Relaxed structures: Fe2PdNi

Hydrostatic pressure was applied to Fe2PdNi. The atoms and the lattice relaxed at each pressure.

Fe2PdNi (P3m1), at 5 GPa, spin-polarized, relaxed in PBEsol (VASP):
{"group": "P3m1", "cell": {"a": 2.563, "c": 8.32}, "sites": [["Fe", "1b", "1/3", "2/3", 0.6313], ["Fe", "1c", "2/3", "1/3", 0.8825], ["Ni", "1b", "1/3", "2/3", 0.113], ["Pd", "1c", "2/3", "1/3", 0.3733]]}

Fe2PdNi (P3m1), at 10 GPa, spin-polarized, relaxed in PBEsol (VASP):
{"group": "P3m1", "cell": {"a": 2.545, "c": 8.261}, "sites": [["Fe", "1b", "1/3", "2/3", 0.6315], ["Fe", "1c", "2/3", "1/3", 0.8824], ["Ni", "1b", "1/3", "2/3", 0.113], ["Pd", "1c", "2/3", "1/3", 0.3732]]}

Fe2PdNi (P3m1), at 15 GPa, spin-polarized, relaxed in PBEsol (VASP):
{"group": "P3m1", "cell": {"a": 2.503, "c": 7.912}, "sites": [["Fe", "1b", "1/3", "2/3", 0.646], ["Fe", "1c", "2/3", "1/3", 0.8692], ["Ni", "1b", "1/3", "2/3", 0.107], ["Pd", "1c", "2/3", "1/3", 0.3778]]}
